Relaxed structures: In5GaTeSe5

One point defect at a time was put into a sheet of In5GaTeSe5: Te-on-Se antisite (site 2 of 5); In vacancy (site 3 of 5). The perfect cell has 36 atoms. Its lattice was held, and the atoms relaxed.

A sheet of In5GaTeSe5, relaxed in r2SCAN:
36
Lattice="-6.0629 10.4889 0 -6.0629 -10.4889 0 0 0 18.5494" pbc="T T F"
Se -6.063 -5.793 6.498
Se -8.084 4.696 6.498
Se -4.042 4.696 6.498
Se -8.084 -2.193 6.646
Se -4.042 -2.193 6.646
Se -6.063 8.296 6.646
Se -10.105 1.047 6.734
Se -6.063 1.047 6.734
Se -2.021 1.047 6.734
In -8.084 -6.968 7.772
In -4.042 -6.968 7.772
In -10.105 -3.469 7.829
In -6.063 -3.469 7.829
In -2.021 -3.469 7.829
Ga -8.084 -0.015 7.821
Ga -4.042 -0.015 7.821
In -6.063 3.521 7.772
Ga -6.063 10.474 7.821
In -6.063 -10.452 10.457
In -8.084 0.037 10.457
In -4.042 0.037 10.457
In -8.084 -6.957 10.555
In -4.042 -6.957 10.555
In -6.063 -3.558 10.617
In -6.063 3.532 10.555
In -8.084 6.931 10.617
In -4.042 6.931 10.617
Se -10.105 1.189 11.726
Se -6.063 1.189 11.726
Se -2.021 1.189 11.726
Se -6.063 -5.878 11.868
Se -8.084 4.611 11.868
Se -4.042 4.611 11.868
Te -8.084 -2.285 12.078
Te -4.042 -2.285 12.078
Te -6.063 8.204 12.078

A sheet of In5GaTeSe5, relaxed in PBEsol:
36
Lattice="-6.0044 10.3846 0 -6.0044 -10.3846 0 0 0 18.5494" pbc="T T F"
Se -6.004 -5.738 6.492
Se -8.006 4.646 6.492
Se -4.003 4.646 6.492
Se -8.006 -2.174 6.636
Se -4.003 -2.174 6.636
Se -6.004 8.211 6.636
Se -10.007 1.038 6.722
Se -6.004 1.038 6.722
Se -2.001 1.038 6.722
In -8.006 -6.898 7.787
In -4.003 -6.898 7.787
In -10.007 -3.439 7.837
In -6.004 -3.439 7.837
In -2.001 -3.439 7.837
Ga -8.006 -0.012 7.829
Ga -4.003 -0.012 7.829
In -6.004 3.487 7.787
Ga -6.004 10.373 7.829
In -6.004 -10.347 10.447
In -8.006 0.037 10.447
In -4.003 0.037 10.447
In -8.006 -6.886 10.55
In -4.003 -6.886 10.55
In -6.004 -3.523 10.603
In -6.004 3.499 10.55
In -8.006 6.861 10.603
In -4.003 6.861 10.603
Se -10.007 1.173 11.739
Se -6.004 1.173 11.739
Se -2.001 1.173 11.739
Se -6.004 -5.817 11.881
Se -8.006 4.567 11.881
Se -4.003 4.567 11.881
Te -8.006 -2.26 12.075
Te -4.003 -2.26 12.075
Te -6.004 8.125 12.075

A neutral Te-on-Se antisite (site 2 of 5) in a sheet of In5GaTeSe5, 36-atom cell, relaxed in r2SCAN:
36
Lattice="-6.0629 10.4889 0 -6.0629 -10.4889 0 0 0 18.5494" pbc="T T F"
Se -6.083 -5.762 6.498
Te -10.105 1.061 6.509
Se -8.064 4.727 6.498
Se -4.042 4.695 6.514
Se -8.06 -2.228 6.647
Se -6.087 8.261 6.647
Se -4.042 -2.201 6.673
Se -6.023 1.045 6.728
Se -2.061 1.045 6.728
In -8.081 -6.968 7.781
In -4.042 -6.886 7.767
In -10.105 -3.466 7.836
Ga -8.01 -0.045 7.803
Ga -4.042 -0.019 7.84
Ga -0.074 -0.045 7.803
In -6.066 3.521 7.781
In -6.059 -3.474 7.862
In -2.025 -3.474 7.862
In -8.065 0.026 10.438
In -0.019 0.026 10.438
In -4.042 -6.934 10.548
In -4.042 0.033 10.476
In -8.079 -6.961 10.565
In -6.061 -3.559 10.648
In -6.068 3.528 10.565
In -8.086 6.93 10.648
In -4.042 6.937 10.624
Se -10.105 1.187 11.67
Se -6.066 1.187 11.738
Se -2.018 1.187 11.738
Se -6.063 -5.886 11.887
Se -8.084 4.603 11.887
Se -4.042 4.612 11.867
Te -8.089 -2.277 12.089
Te -4.042 -2.283 12.108
Te -6.058 8.212 12.089

A neutral Te-on-Se antisite (site 2 of 5) in a sheet of In5GaTeSe5, 36-atom cell, relaxed in PBEsol:
36
Lattice="-6.0044 10.3846 0 -6.0044 -10.3846 0 0 0 18.5494" pbc="T T F"
Se -6.024 -5.708 6.49
Te -10.007 1.051 6.512
Se -4.003 4.646 6.508
Se -7.986 4.676 6.49
Se -7.983 -2.206 6.636
Se -6.028 8.178 6.636
Se -4.003 -2.181 6.662
Se -5.966 1.038 6.715
Se -2.04 1.038 6.715
In -8.002 -6.898 7.795
In -4.003 -6.815 7.784
In -10.007 -3.433 7.844
Ga -7.931 -0.043 7.814
Ga -4.003 -0.015 7.847
Ga -0.075 -0.043 7.814
In -6.009 3.486 7.795
In -6.002 -3.443 7.869
In -2.004 -3.443 7.869
In -7.985 0.026 10.43
In -0.021 0.026 10.43
In -4.003 -6.863 10.544
In -4.003 0.034 10.465
In -8.001 -6.89 10.559
In -6.003 -3.525 10.633
In -6.01 3.495 10.559
In -8.007 6.859 10.633
In -4.003 6.868 10.609
Se -10.007 1.17 11.683
Se -6.007 1.172 11.751
Se -1.999 1.172 11.751
Se -6.005 -5.825 11.901
Se -8.006 4.56 11.901
Se -4.003 4.569 11.878
Te -8.011 -2.253 12.087
Te -4.003 -2.257 12.103
Te -6 8.132 12.087

A neutral In vacancy (site 3 of 5) in a sheet of In5GaTeSe5, 36-atom cell, relaxed in r2SCAN:
35
Lattice="-6.0629 10.4889 0 -6.0629 -10.4889 0 0 0 18.5494" pbc="T T F"
Se -8.094 -2.215 6.605
Se -4.042 -2.186 6.634
Se -4.042 4.698 6.615
Se -6.053 8.274 6.605
Se -6.066 1.027 6.816
Se -2.018 1.027 6.816
Se -5.773 -5.934 7.14
Se -10.105 1.239 7.146
Se -8.374 4.555 7.14
In -8.067 -7 7.82
In -6.08 3.488 7.82
In -10.105 -3.413 7.861
In -6.063 -3.384 7.903
In -2.021 -3.384 7.903
Ga -8.112 -0.076 7.862
Ga -4.042 -0.052 7.861
Ga -6.035 10.413 7.862
In -10.105 3.451 9.177
In -8.074 -0.023 10.481
In -4.042 -0.003 10.516
In -6.073 10.466 10.481
In -8.067 -6.966 10.617
In -6.08 3.523 10.617
In -10.105 -3.484 10.661
In -6.062 -3.454 10.671
In -2.022 -3.454 10.671
Se -10.105 1.496 11.195
Se -5.762 -5.98 11.284
Se -8.385 4.509 11.284
Se -6.07 1.178 11.751
Se -2.014 1.178 11.751
Se -4.042 4.644 11.853
Te -8.103 -2.28 12.208
Te -4.042 -2.27 12.213
Te -6.043 8.209 12.208

A neutral In vacancy (site 3 of 5) in a sheet of In5GaTeSe5, 36-atom cell, relaxed in PBEsol:
35
Lattice="-6.0044 10.3846 0 -6.0044 -10.3846 0 0 0 18.5494" pbc="T T F"
Se -8.017 -2.188 6.59
Se -4.003 -2.16 6.62
Se -4.003 4.656 6.619
Se -5.994 8.196 6.59
Se -6.01 1.019 6.814
Se -1.996 1.019 6.814
Se -5.689 -5.876 7.128
Se -8.321 4.508 7.128
Se -10.007 1.258 7.158
In -7.978 -6.92 7.831
In -6.032 3.465 7.831
In -10.007 -3.369 7.871
In -6.005 -3.345 7.905
In -2.001 -3.345 7.905
Ga -8.031 -0.075 7.878
Ga -4.003 -0.049 7.876
Ga -5.98 10.31 7.878
In -10.007 3.41 9.16
In -8 -0.037 10.486
In -4.003 -0.01 10.508
In -6.01 10.348 10.486
In -7.978 -6.9 10.613
In -10.007 -3.445 10.647
In -6.032 3.485 10.613
In -6.004 -3.418 10.658
In -2.002 -3.418 10.658
Se -10.007 1.494 11.206
Se -5.667 -5.935 11.272
Se -8.344 4.45 11.272
Se -6.012 1.157 11.764
Se -1.994 1.157 11.764
Se -4.003 4.597 11.852
Te -8.025 -2.269 12.218
Te -4.003 -2.248 12.215
Te -5.986 8.116 12.218
